Relaxed structures: Co3NiGe8

In Co3NiGe8, a fraction x of the Co atoms was replaced by Pd. Every composition used one cell of 12 atoms with 3 of these sites, and the atoms and the lattice relaxed.

Co3NiGe8 (C2), relaxed in PBEsol (Quantum ESPRESSO):
{"group": "C2", "cell": {"a": 5.612, "b": 10.732, "c": 5.61, "beta": 90.06}, "sites": [["Co", "2a", 0, 0.3806, 0], ["Co", "2a", 0, 0.6165, 0], ["Co", "2b", 0, 0.8853, 0.5], ["Ge", "4c", 0.1552, 0.4987, 0.6606], ["Ge", "4c", 0.1603, 0.999, 0.8448], ["Ge", "4c", 0.2457, 0.7512, 0.247], ["Ge", "4c", 0.2486, 0.7509, 0.7501], ["Ni", "2b", 0, 0.1181, 0.5]]}

Co2PdNiGe8 (C2), relaxed in PBEsol (Quantum ESPRESSO):
{"group": "C2", "cell": {"a": 5.702, "b": 10.985, "c": 5.696, "beta": 90.03}, "sites": [["Co", "2a", 0, 0.382, 0], ["Co", "2b", 0, 0.8853, 0.5], ["Ge", "4c", 0.1505, 0.992, 0.8408], ["Ge", "4c", 0.1596, 0.4941, 0.6508], ["Ge", "4c", 0.2421, 0.2563, 0.2607], ["Ge", "4c", 0.2438, 0.2561, 0.7472], ["Ni", "2b", 0, 0.1166, 0.5], ["Pd", "2a", 0, 0.6193, 0]]}

CoPd2NiGe8 (C2), relaxed in PBEsol (Quantum ESPRESSO):
{"group": "C2", "cell": {"a": 5.856, "b": 11.122, "c": 5.784, "beta": 90.09}, "sites": [["Co", "2a", 0, 0.3861, 0], ["Ge", "4c", 0.1502, 0.4983, 0.6563], ["Ge", "4c", 0.1575, 0.9964, 0.8518], ["Ge", "4c", 0.2293, 0.2512, 0.7524], ["Ge", "4c", 0.232, 0.2516, 0.2497], ["Ni", "2b", 0, 0.1152, 0.5], ["Pd", "2a", 0, 0.6221, 0], ["Pd", "2b", 0, 0.8817, 0.5]]}

Pd3NiGe8 (C2), relaxed in PBEsol (Quantum ESPRESSO):
{"group": "C2", "cell": {"a": 5.908, "b": 11.362, "c": 5.896, "beta": 90.01}, "sites": [["Ge", "4c", 0.1466, 0.9948, 0.1561], ["Ge", "4c", 0.156, 0.4947, 0.3523], ["Ge", "4c", 0.2388, 0.755, 0.259], ["Ge", "4c", 0.2427, 0.7542, 0.742], ["Ni", "2b", 0, 0.8865, 0.5], ["Pd", "2a", 0, 0.381, 0], ["Pd", "2a", 0, 0.6184, 0], ["Pd", "2b", 0, 0.1166, 0.5]]}
